Relaxed structures: BiSe

In BiSe, every Bi atom was replaced by Sn, Sb or Pb. Each began in the structure of BiSe, and the atoms and the lattice relaxed within its symmetry.

SbSe (Fm-3m), unstable to distortion according to a learned potential, relaxed in PBE (GPAW):
{"group": "Fm-3m", "cell": {"a": 5.989}, "sites": [["Sb", "4a", 0, 0, 0], ["Se", "4b", 0, 0, 0.5]]}

SnSe (Fm-3m), held on the lattice of BiSe, relaxed in PBE (GPAW):
{"group": "Fm-3m", "cell": {"a": 6.157}, "sites": [["Se", "4b", 0, 0, 0.5], ["Sn", "4a", 0, 0, 0]]}
